Mg2ZrTiO6 (R3)

Mg2ZrTiO6 was derived from CdZrO3 (R32; itself made from Al2O3 by substitution) by replacing 50% of the Zr by Ti in an ordered pattern, then replacing Cd by Mg.

Structure relaxed by PBEsol in the program GPAW. Also run on that structure: mBJ (VASP) and optB86b-vdW+U (VASP; U = 4.2 eV on Ti d, U = 4.5 eV on Mn d, U = 7.5 eV on Zn d). Relaxed separately: the machine-learned potential SevenNet-0.

Computing times, on virtual CPUs of a shared server
Method | k-points | One run
PBEsol (GPAW) | 5×5×5 | 2.6 min on 2 CPUs
optB86b-vdW+U (VASP) | 5×5×5 | not given
mBJ (VASP) | 5×5×5 | not given
SevenNet-0 | n/a | under 1 s on 1 CPU
One run is the wall time to compute the 10-atom cell from scratch, at fixed geometry with those k-points, plus any analysis of its bands, orbitals and charges, which differs between methods.

Trigonal, R3 (No. 146, hexagonal axes), with a = 5.190 Å, c = 13.885 Å
O 9b (0.6412, 0.0089, 0.3330), 9b (0.0468, 0.3748, 0.1688)
Ti 3a (0, 0, 0.6001)
Zr 3a (0, 0, 0.3930)
Mg 3a (0, 0, 0.1083), 3a (0, 0, 0.8932)

Mg has 6 O at 2.02 to 2.21 Å; Zr has 6 O at 2.06 to 2.13 Å; Ti has 6 O at 1.93 to 2.03 Å.

At 0 K, SevenNet-0 finds no imaginary vibration in a supercell of 80 atoms.

Band gap (eV): PBEsol gives 3.29, mBJ gives 4.34, optB86b-vdW+U gives 3.72
Formation energy (eV/atom): PBEsol gives −3.065
Volume per atom (Å³): PBEsol gives 10.80, SevenNet-0 gives 11.20
Bulk modulus (GPa): SevenNet-0 gives 148

In PBEsol the gap is direct; the valence edge is mainly O p; the conduction edge is mainly Ti d.